Crystal record: PbCdSe2 (R-3m)

The starting structure is that of PbTe (Fm-3m), with half of the Pb replaced by Cd and Te replaced by Se in one ordered arrangement.

Method
Structure relaxed by PBEsol in the program GPAW. Also run on that structure: the hybrid HSE06@PBE (GPAW) and GLLB-SC (GPAW). Relaxed separately: the machine-learned potential PET-OMAD-S.

Computing times, on virtual CPUs of a shared server
Method | k-points | One run
PBEsol (GPAW) | 9×9×9 | 2.5 min on 2 CPUs
GLLB-SC (GPAW) | 9×9×9 | 3 min on 2 CPUs
HSE06@PBE (GPAW) | 5×5×5 | 8.3 min on 2 CPUs
PET-OMAD-S | n/a | under 1 s on 1 CPU
One run is the wall time to compute the 4-atom cell from scratch, at fixed geometry with those k-points, plus any analysis of its bands, orbitals and charges, which differs between methods.

The HSE06@PBE k-mesh misses a band edge, which was reached by a step of 0.54 eV along the PBEsol bands. Spin-orbit coupling is left out of the properties listed below, though the crystal holds Pb. In GLLB-SC, the valence edge lies off the points of symmetry and was only roughly located, which at times puts the hole mass 10% or more off.

Structure
data_PbCdSe2
_symmetry_space_group_name_H-M 'R-3m'
_symmetry_Int_Tables_number 166
_cell_length_a 4.147
_cell_length_b 4.147
_cell_length_c 20.224
_cell_angle_alpha 90
_cell_angle_beta 90
_cell_angle_gamma 120
loop_
_atom_site_label
_atom_site_fract_x
_atom_site_fract_y
_atom_site_fract_z
Se1 0 0 0.2587
Cd1 0 0 0
Pb1 0 0 0.5

Cd has 6 Se at 2.83 Å; Pb has 6 Se at 3.03 Å.

Properties
Property | Method and value
Band gap (eV) | PBEsol gives 0.24, HSE06@PBE gives 0.73, GLLB-SC gives 0.82
Formation energy (eV/atom) | PBEsol gives −0.498, PET-OMAD-S gives −0.505
Volume per atom (Å³) | PBEsol gives 25.10, PET-OMAD-S gives 25.18
Bulk modulus (GPa) | PBEsol gives 63, PET-OMAD-S gives 57
Harmonic-mean electron mass (m_e) | GLLB-SC gives 0.209
Harmonic-mean hole mass (m_e) | GLLB-SC gives 0.46
Shear modulus (GPa) | PBEsol gives 25, PET-OMAD-S gives 24

Stability
At 0 K, PBEsol finds no imaginary vibration at the zone centre.